Computed properties of PbHg3Se2Te2 (Cm)

PbHg3Se2Te2 was derived from PbCd3Se2Te2 (Cm; itself made from CdSe by substitution) by replacing Cd by Hg.

How was it computed?
Structure relaxed by PBEsol in the program VASP. Also run on that structure: the hybrid HSE06@PBE (GPAW) and GLLB-SC (GPAW). Relaxed separately: the machine-learned potential MACE-MPA-0.

Computing times, on virtual CPUs of a shared server
Method | k-points | One run
PBEsol (VASP) | 6×4×6 | not given
GLLB-SC (GPAW) | 6×4×6 | 6.9 min on 2 CPUs
HSE06@PBE (GPAW) | 4×2×4 | 9.5 min on 4 CPUs
MACE-MPA-0 | n/a | under 1 s on 1 CPU
One run is the wall time to compute the 8-atom cell from scratch, at fixed geometry with those k-points, plus any analysis of its bands, orbitals and charges, which differs between methods.

The HSE06@PBE k-mesh misses a band edge, which was reached by a step of 0.20 eV along the PBEsol bands. Spin-orbit coupling is left out of the properties listed below, though the crystal holds Hg, Pb and Te. In GLLB-SC, the conduction edge lies off the points of symmetry and was only roughly located, which at times puts the electron mass 10% or more off. In GLLB-SC, the valence edge lies off the points of symmetry and was only roughly located, which at times puts the hole mass 10% or more off.

Where are the atoms?
The crystal is monoclinic, Cm (No. 8), with a = 16.715 Å, b = 4.489 Å, c = 7.592 Å, β = 111.5°. Its sites are Se 2a (0.0627, 0, 0.766), 2a (0.7975, 0, 0.073); Hg 2a (0.2305, 0, 0.891), 2a (0.7704, 0, 0.392), 2a (0.5004, 0, 0.868); Te 2a (0.3220, 0, 0.634), 2a (0.5820, 0, 0.264); Pb 2a (0.9827, 0, 0.359).

What is known of its stability?
At 0 K, MACE-MPA-0 finds it unstable against strain.

What does the calculation predict?
Property | Method and value
Band gap (eV) | PBEsol gives 0.24, HSE06@PBE gives 0.79, GLLB-SC gives 0.72
Formation energy (eV/atom) | PBEsol gives −0.153, MACE-MPA-0 gives −0.213
Volume per atom (Å³) | PBEsol gives 33.13, MACE-MPA-0 gives 36.69
Harmonic-mean electron mass (m_e) | GLLB-SC gives 0.160
Harmonic-mean hole mass (m_e) | GLLB-SC gives 0.76